Triclinic Ga4Se7S from first principles

This crystal was modelled from GaSe2 (P1) by replacing 12.5% of the Se by S in an ordered pattern.

Method
Our DFT code relaxed the cell in r2SCAN, with our DFT code's soft PAW datasets, plane waves to 500 eV, Gaussian smearing of 0.02 eV. A copy was also relaxed with the hybrid HSE06 (our DFT code) and PBEsol (our DFT code).

Computing times, on virtual CPUs of a shared AMD EPYC server
Method | k-points | One run
r2SCAN (our DFT code) | 4×4×4 | 3.1 min on 1 CPU
PBEsol (our DFT code) | 4×4×4 | 89 s on 1 CPU
GLLB-SC (GPAW) | 4×4×4 | not given
MS0 (VASP) | 4×4×4 | not given
HSE06 (our DFT code) | 3×3×3 | 84 s on 2 CPUs
DD-r2SCANH (our DFT code) | 2×2×2 | 79 s on 1 CPU
One run is the wall time to compute the 12-atom cell from scratch, at fixed geometry with those k-points, plus any analysis of its bands, orbitals and charges, which differs between methods. One run of DD-r2SCANH (our DFT code) leaves out the run for its permittivity. Semilocal runs correct the energies, forces and stresses of HSE06 (our DFT code) for a coarse k-mesh, and a single run's time leaves them out.

The formation energy's elemental references include the S8 molecule. The HSE06 k-mesh is coarse, which can put its gap about 0.05 eV off.

Properties
Property | Method and value
Band gap (eV) | r2SCAN gives 1.12, HSE06 gives 1.53, PBEsol gives 0.75
Formation energy (eV/atom) | r2SCAN gives −0.520, HSE06 gives −0.517, PBEsol gives −0.408
Volume per atom (Å³) | r2SCAN gives 25.89, HSE06 gives 26.82, PBEsol gives 23.92
Bulk modulus (GPa) | PBEsol gives 24

In r2SCAN the gap is nearly direct in this ordered cell; the valence edge is mainly Se p; the conduction edge is mainly Se p and Ga s.

Stability
At 0 K, r2SCAN finds no imaginary vibration at the zone centre. Its r2SCAN energy of mixing from GaSe2 and GaS2 in the P1 structure is −4 meV/atom.

Structure
The crystal is triclinic (P1). Its primitive cell in extended XYZ format, in Å:
12
Lattice="-2.6732 6.076 -0.0362 -0.2558 -3.5487 6.6523 5.0704 6.0605 -0.1352" pbc="T T T"
Ga 2.142 8.563 6.463
Ga 1.216 6.082 -0.07
Ga 2.607 5.429 4.801
Ga 1.426 -0.677 4.85
S 2.403 7.644 4.48
Se 1.184 1.65 4.442
Se 2.614 4.155 2.768
Se -1.248 4.123 2.78
Se 3.161 6.075 1.452
Se -0.733 6.048 1.485
Se -0.472 -1.144 6.356
Se 0.705 4.959 6.302